Relaxed structures: Li

Superlattices of Li and Sc were built with (001) interfaces. Each has n planes of Li and then n of Sc, and n was varied. Each stands free: its atoms and lattice relaxed, so the two kinds of layer share one in-plane lattice. The two pure crystals are given unstrained, in the same structure.

Li (Fm-3m), relaxed in r2SCAN:
{"group": "Fm-3m", "cell": {"a": 4.381}, "sites": [["Li", "4a", 0, 0, 0]]}

LiSc (P4/mmm), 1 + 1 superlattice, unstable to distortion according to a learned potential, relaxed in r2SCAN:
{"group": "P4/mmm", "cell": {"a": 3.005, "c": 4.937}, "sites": [["Li", "1d", 0.5, 0.5, 0.5], ["Sc", "1a", 0, 0, 0]]}

LiSc (P4/nmm), 2 + 2 superlattice, relaxed in r2SCAN:
{"group": "P4/nmm", "origin": 2, "cell": {"a": 3.144, "c": 9.378}, "sites": [["Li", "2c", 0.25, 0.25, 0.6145], ["Sc", "2c", 0.25, 0.25, 0.1259]]}

LiSc (P4/mmm), 3 + 3 superlattice, relaxed in r2SCAN:
{"group": "P4/mmm", "cell": {"a": 3.323, "c": 12.255}, "sites": [["Li", "1b", 0, 0, 0.5], ["Li", "2h", 0.5, 0.5, 0.3556], ["Sc", "1c", 0.5, 0.5, 0], ["Sc", "2g", 0, 0, 0.1802]]}

LiSc (P4/nmm), 4 + 4 superlattice, relaxed in r2SCAN:
{"group": "P4/nmm", "origin": 2, "cell": {"a": 3.208, "c": 17.852}, "sites": [["Li", "2c", 0.25, 0.25, 0.4423], ["Li", "2c", 0.25, 0.25, 0.6696], ["Sc", "2c", 0.25, 0.25, 0.1999], ["Sc", "2c", 0.25, 0.25, 0.9318]]}
